Relaxed structures: CsO3Cl

In CsO3Cl, one Cl atom in 7 was replaced by S, Se or Te. All runs used one cell of 35 atoms, in which the atoms and the lattice relaxed.

S substituting for Cl in CsO3Cl (R3m), 1 in 7, spin-polarized, relaxed in r2SCAN (VASP):
{"group": "R3", "cell": {"a": 16.973, "c": 8.189}, "sites": [["Cl", "9b", 0.0473, 0.2375, 0.1767], ["Cl", "9b", 0.1427, 0.7142, 0.5105], ["Cs", "3a", 0, 0, 0.0402], ["Cs", "9b", 0.0475, 0.2381, 0.712], ["Cs", "9b", 0.1425, 0.7146, 0.0476], ["O", "9b", 0.0074, 0.4058, 0.7723], ["O", "9b", 0.0182, 0.0912, 0.4415], ["O", "9b", 0.0235, 0.7442, 0.7747], ["O", "9b", 0.101, 0.8817, 0.1084], ["O", "9b", 0.1494, 0.1196, 0.7745], ["O", "9b", 0.1604, 0.8029, 0.4409], ["O", "9b", 0.1672, 0.459, 0.7745], ["S", "3a", 0, 0, 0.4912]]}

S substituting for Cl in CsO3Cl (R3m), 1 in 7, spin-polarized, relaxed in PBEsol (VASP):
{"group": "R3", "cell": {"a": 16.784, "c": 8.318}, "sites": [["Cl", "9b", 0.0476, 0.8093, 0.1568], ["Cl", "9b", 0.1433, 0.4295, 0.4903], ["Cs", "3a", 0, 0, 0.9617], ["Cs", "9b", 0.0481, 0.8091, 0.6192], ["Cs", "9b", 0.1428, 0.4286, 0.9552], ["O", "9b", 0.0228, 0.5289, 0.8923], ["O", "9b", 0.0295, 0.8815, 0.2258], ["O", "9b", 0.0432, 0.2078, 0.8918], ["O", "9b", 0.0714, 0.3394, 0.5604], ["O", "9b", 0.0771, 0.6915, 0.8915], ["O", "9b", 0.0929, 0.0186, 0.5581], ["O", "9b", 0.2139, 0.766, 0.5579], ["S", "3a", 0, 0, 0.5082]]}

Se substituting for Cl in CsO3Cl (R3m), 1 in 7, spin-polarized, relaxed in r2SCAN (VASP):
{"group": "R3", "cell": {"a": 17.021, "c": 8.201}, "sites": [["Cl", "9b", 0.0481, 0.2377, 0.1764], ["Cl", "9b", 0.1444, 0.7136, 0.5089], ["Cs", "3a", 0, 0, 0.0513], ["Cs", "9b", 0.0481, 0.2409, 0.7126], ["Cs", "9b", 0.1413, 0.7143, 0.0453], ["O", "9b", 0.0074, 0.4065, 0.772], ["O", "9b", 0.02, 0.1007, 0.4399], ["O", "9b", 0.0238, 0.7466, 0.7722], ["O", "9b", 0.1008, 0.8811, 0.1081], ["O", "9b", 0.1467, 0.1178, 0.7749], ["O", "9b", 0.1625, 0.802, 0.4392], ["O", "9b", 0.1668, 0.4597, 0.7743], ["Se", "3a", 0, 0, 0.5086]]}

Se substituting for Cl in CsO3Cl (R3m), 1 in 7, spin-polarized, relaxed in PBEsol (VASP):
{"group": "R3", "cell": {"a": 16.827, "c": 8.303}, "sites": [["Cl", "9b", 0.0478, 0.2368, 0.1766], ["Cl", "9b", 0.145, 0.7133, 0.5078], ["Cs", "3a", 0, 0, 0.0507], ["Cs", "9b", 0.0482, 0.2409, 0.7117], ["Cs", "9b", 0.1414, 0.7144, 0.046], ["O", "9b", 0.0066, 0.4057, 0.7733], ["O", "9b", 0.0204, 0.1026, 0.4408], ["O", "9b", 0.0254, 0.747, 0.7721], ["O", "9b", 0.0987, 0.8799, 0.1086], ["O", "9b", 0.1443, 0.116, 0.774], ["O", "9b", 0.1633, 0.8033, 0.4386], ["O", "9b", 0.1688, 0.4599, 0.7747], ["Se", "3a", 0, 0, 0.5091]]}

Te substituting for Cl in CsO3Cl (R3m), 1 in 7, spin-polarized, relaxed in r2SCAN (VASP):
{"group": "R3", "cell": {"a": 17.073, "c": 8.217}, "sites": [["Cl", "9b", 0.0491, 0.238, 0.1751], ["Cl", "9b", 0.1456, 0.7126, 0.5073], ["Cs", "3a", 0, 0, 0.064], ["Cs", "9b", 0.0487, 0.2444, 0.7116], ["Cs", "9b", 0.1415, 0.7142, 0.0423], ["O", "9b", 0.0076, 0.4075, 0.7701], ["O", "9b", 0.0215, 0.1077, 0.4423], ["O", "9b", 0.0244, 0.7491, 0.7691], ["O", "9b", 0.1003, 0.8801, 0.1074], ["O", "9b", 0.1437, 0.1162, 0.777], ["O", "9b", 0.1645, 0.8007, 0.4368], ["O", "9b", 0.1666, 0.4609, 0.7731], ["Te", "3a", 0, 0, 0.5316]]}

Te substituting for Cl in CsO3Cl (R3m), 1 in 7, spin-polarized, relaxed in PBEsol (VASP):
{"group": "R3", "cell": {"a": 16.881, "c": 8.3}, "sites": [["Cl", "9b", 0.0489, 0.2369, 0.1757], ["Cl", "9b", 0.1469, 0.7118, 0.5057], ["Cs", "3a", 0, 0, 0.0657], ["Cs", "9b", 0.0488, 0.2447, 0.7098], ["Cs", "9b", 0.1421, 0.7143, 0.0433], ["O", "9b", 0.0071, 0.4071, 0.7713], ["O", "9b", 0.0218, 0.1098, 0.4436], ["O", "9b", 0.0262, 0.7505, 0.7684], ["O", "9b", 0.0979, 0.8787, 0.1086], ["O", "9b", 0.1397, 0.1137, 0.7755], ["O", "9b", 0.1664, 0.8015, 0.4356], ["O", "9b", 0.1688, 0.4615, 0.7735], ["Te", "3a", 0, 0, 0.533]]}
